Relaxed structures: SrSnO3

The amount of P in SrSnO3 was varied, by putting it in place of one O atom (4-fold site) in cells of 60, 40 and 10 atoms. In each cell the atoms and the lattice relaxed.

SrSnO3 (Imma), relaxed in revTPSS (VASP):
{"group": "Imma", "cell": {"a": 5.745, "b": 8.092, "c": 5.801}, "sites": [["O", "4e", 0, 0.25, 0.0747], ["O", "8g", 0.25, 0.0413, 0.75], ["Sn", "4a", 0, 0, 0], ["Sr", "4e", 0, 0.25, 0.5076]]}

P substituting for O (4-fold site) in SrSnO3 (Imma), 2.78% P, spin-polarized, relaxed in r2SCAN (our DFT code):
60
Lattice="8.688 4.0688 -2.8692 -8.6844 4.0019 -2.9512 0.0586 8.0698 5.8186" pbc="T T T"
O -1.586 7.776 -4.486
O 1.363 7.84 -4.292
Sr -5.815 5.983 -3.027
Sr -0.061 6.061 -3.044
Sn 2.849 4.03 -2.863
Sn 8.651 4.081 -2.86
Sr 5.776 6.031 -2.9
Sn -2.867 8.067 -2.876
Sn 2.905 8.119 -2.919
Sr 0.142 10.129 -2.883
O -2.81 6.025 -2.564
O 2.917 6.077 -2.608
O 1.254 3.677 -1.647
O -1.248 8.453 -1.636
O -1.579 3.578 -1.516
O -4.402 3.751 -1.529
O -1.31 11.808 -1.537
O 4.358 8.374 -1.425
O 4.213 3.807 -1.279
O 1.582 8.316 -1.35
O 1.567 11.77 -1.339
O -3.955 8.233 -1.139
O -0.259 6.061 -0.575
O -5.783 6.045 -0.438
O 5.738 6.091 -0.357
O 0.062 14.125 -0.34
Sn -0.173 4.023 -0.169
Sr 3.183 6.381 -0.188
Sr -2.732 10.129 -0.058
Sr -2.908 6.055 -0.014
Sn 0.015 8.02 -0.043
Sn 5.867 8.125 0.022
Sn 0.074 12.087 -0.001
Sr 2.879 10.054 0.067
Sn -5.584 8.063 0.176
O -0.08 2.01 0.386
O 0.056 10.048 0.389
O 5.956 10.113 0.497
O -5.499 10.088 0.567
P 1.677 4.533 1.271
O -1.525 4.36 1.371
O -1.467 7.798 1.388
O -1.418 12.33 1.4
O 1.53 12.401 1.436
O -4.289 12.488 1.425
O 1.458 7.704 1.5
O 4.426 7.848 1.497
O -4.33 7.555 1.636
O 4.466 12.359 1.607
O -2.964 10.049 2.465
O 2.929 10.065 2.566
Sn -2.862 8.06 2.927
Sr 0.052 10.017 2.884
Sn -2.884 12.076 2.851
Sr -0.16 6.164 2.997
Sn 2.95 8.027 2.951
Sr -5.763 10.065 3.034
Sr 5.763 10.133 3.003
O -1.33 8.347 4.267
O 1.507 8.331 4.404

P substituting for O (4-fold site) in SrSnO3 (Imma), 2.78% P, spin-polarized, relaxed in PBEsol (our DFT code):
60
Lattice="8.6825 4.0706 -2.8695 -8.6743 3.9961 -2.9483 0.061 8.0624 5.8114" pbc="T T T"
O -1.591 7.717 -4.498
O 1.363 7.805 -4.287
Sr -0.095 6.067 -3.064
Sr -5.837 6.003 -3.035
Sn 2.843 4.029 -2.856
Sn 8.641 4.081 -2.862
Sr 5.775 6.024 -2.923
Sn -2.862 8.062 -2.882
Sn 2.91 8.115 -2.922
Sr 0.183 10.123 -2.871
O 2.92 6.074 -2.572
O -2.795 6.017 -2.523
O -1.229 8.474 -1.657
O 1.291 3.601 -1.6
O -1.278 11.765 -1.565
O -1.549 3.535 -1.538
O -4.371 3.685 -1.503
O 4.354 8.406 -1.414
O 4.216 3.773 -1.285
O 1.599 8.342 -1.335
O 1.583 11.717 -1.323
O -3.934 8.244 -1.13
O -0.261 6.052 -0.62
O -5.79 6.038 -0.482
O 5.718 6.092 -0.408
O 0.116 14.115 -0.39
Sn -0.169 4.015 -0.161
Sr 3.201 6.413 -0.192
Sr -2.705 10.121 -0.075
Sr -2.906 6.057 -0.011
Sn 0.018 8.007 -0.05
Sn 5.875 8.123 0.018
Sn 0.074 12.08 -0.005
Sr 2.887 10.045 0.055
Sn -5.582 8.061 0.175
O -0.106 2.006 0.439
O 0.043 10.038 0.422
O 5.963 10.112 0.534
O -5.478 10.081 0.616
P 1.692 4.593 1.256
O -1.516 4.413 1.37
O -1.468 7.753 1.375
O -1.449 12.371 1.356
O 1.46 7.662 1.501
O 4.45 7.813 1.517
O 1.496 12.426 1.468
O -4.31 12.519 1.451
O -4.32 7.502 1.622
O 4.448 12.391 1.584
O -2.944 10.041 2.413
O 2.948 10.056 2.519
Sn -2.881 12.065 2.845
Sn -2.863 8.056 2.914
Sr 0.062 10.001 2.891
Sr -0.18 6.165 2.98
Sn 2.949 8.016 2.956
Sr 5.72 10.124 3.007
Sr -5.772 10.053 3.057
O -1.328 8.364 4.252
O 1.494 8.377 4.39

P substituting for O (4-fold site) in SrSnO3 (Imma), 4.17% P, spin-polarized, relaxed in r2SCAN (our DFT code):
40
Lattice="-5.7214 0 5.7986 -5.8699 0 -5.9458 -5.7957 -8.0936 -0.0736" pbc="T T T"
Sn -11.631 -8.062 -5.994
O -7.263 -3.717 -4.473
O -7.293 -0.334 -4.492
O -8.653 -6.103 -3.476
Sn -8.765 -8.062 -3.071
Sr -5.827 -2.011 -3.127
Sr -11.663 -6.051 -3.018
Sn -8.701 -0.051 -3.014
Sn -8.622 -4.094 -2.889
O -8.506 -2.03 -2.459
O -7.263 -7.939 -1.56
O -10.147 -7.797 -1.578
O -13.059 -7.701 -1.634
O -7.263 -4.619 -1.56
O -13.059 -4.221 -1.634
O -10.103 -4.454 -1.476
O -6.02 -2.03 -0.661
O -11.543 -2.011 -0.488
Sr -14.455 -6.051 -0.249
Sn -5.905 -4.094 -0.231
Sr -2.668 -1.804 -0.163
Sr -8.749 -6.165 -0.053
Sn -11.579 -4.068 -0.128
Sn -5.825 -0.051 -0.106
Sr -8.7 -2.011 0.007
O -11.682 -6.099 0.231
O -5.873 -6.103 0.356
O -10.124 -3.815 1.339
O -10.124 -0.256 1.339
O -7.263 -3.717 1.353
P -4.328 -3.459 1.413
O -7.234 -0.334 1.372
O -4.328 -0.161 1.413
O -8.566 -6.099 2.448
Sr -11.498 -6.165 2.732
Sn -8.669 -4.068 2.807
Sr -5.988 -1.804 2.989
O -8.704 -2.011 3.166
O -10.145 -4.454 4.154
O -10.101 -7.797 4.256

P substituting for O (4-fold site) in SrSnO3 (Imma), 4.17% P, spin-polarized, relaxed in PBEsol (our DFT code):
40
Lattice="-5.7171 0 5.8177 -5.8347 0 -5.9349 -5.7759 -8.0931 -0.0586" pbc="T T T"
Sn -11.565 -8.061 -5.965
O -7.26 -3.686 -4.477
O -7.251 -0.351 -4.476
O -8.676 -6.102 -3.504
Sn -8.739 -8.061 -3.055
Sr -5.81 -2.016 -3.123
Sr -11.614 -6.028 -2.977
Sn -8.66 -0.053 -2.993
Sn -8.603 -4.104 -2.862
O -8.459 -2.033 -2.413
O -10.113 -7.772 -1.551
O -13.011 -7.658 -1.601
O -13.011 -4.261 -1.601
O -7.235 -7.906 -1.542
O -7.235 -4.682 -1.542
O -10.062 -4.496 -1.43
O -6.01 -2.033 -0.672
O -11.528 -2.011 -0.497
Sr -14.407 -6.028 -0.225
Sn -5.866 -4.104 -0.223
Sr -2.634 -1.795 -0.156
Sn -11.543 -4.069 -0.095
Sn -5.809 -0.053 -0.091
Sr -8.73 -6.19 -0.038
Sr -8.659 -2.016 0.039
O -11.647 -6.097 0.304
O -5.793 -6.102 0.42
O -10.093 -3.755 1.367
O -7.209 -3.686 1.393
P -4.317 -3.378 1.425
O -7.218 -0.351 1.391
O -10.093 -0.339 1.367
O -4.317 -0.156 1.425
O -8.54 -6.097 2.429
Sr -11.456 -6.19 2.771
Sn -8.643 -4.069 2.828
Sr -6.001 -1.795 3.006
O -8.659 -2.011 3.23
O -10.124 -4.496 4.163
O -10.073 -7.772 4.284

P substituting for O (4-fold site) in SrSnO3 (Imma), 16.7% P, spin-polarized, relaxed in r2SCAN (our DFT code):
10
Lattice="-6.163 0 -0.1423 -3.1536 -4.0285 -3.1528 -3.0094 -4.0285 3.0105" pbc="T T T"
Sn -9.195 -4.099 -3.174
O -7.74 -4.498 -1.719
O -4.658 -4.277 -1.648
O -6.588 -2.063 -0.568
Sn -6.284 -4.099 -0.264
Sr -2.91 -1.733 -0.242
Sr -9.416 -5.762 -0.042
O -5.738 -6.092 0.283
O -7.668 -4.276 1.363
P -4.586 -3.387 1.434

P substituting for O (4-fold site) in SrSnO3 (Imma), 16.7% P, spin-polarized, relaxed in revTPSS (VASP):
10
Lattice="-6.1752 0 -0.1319 -3.1545 -4.0694 -3.1535 -3.0207 -4.0694 3.0216" pbc="T T T"
Sn -9.208 -4.149 -3.164
O -7.752 -4.531 -1.709
O -4.665 -4.302 -1.643
O -6.593 -2.088 -0.549
Sn -6.297 -4.149 -0.253
Sr -2.917 -1.757 -0.237
Sr -9.434 -5.826 -0.027
O -5.758 -6.158 0.286
O -7.685 -4.302 1.379
P -4.598 -3.432 1.445
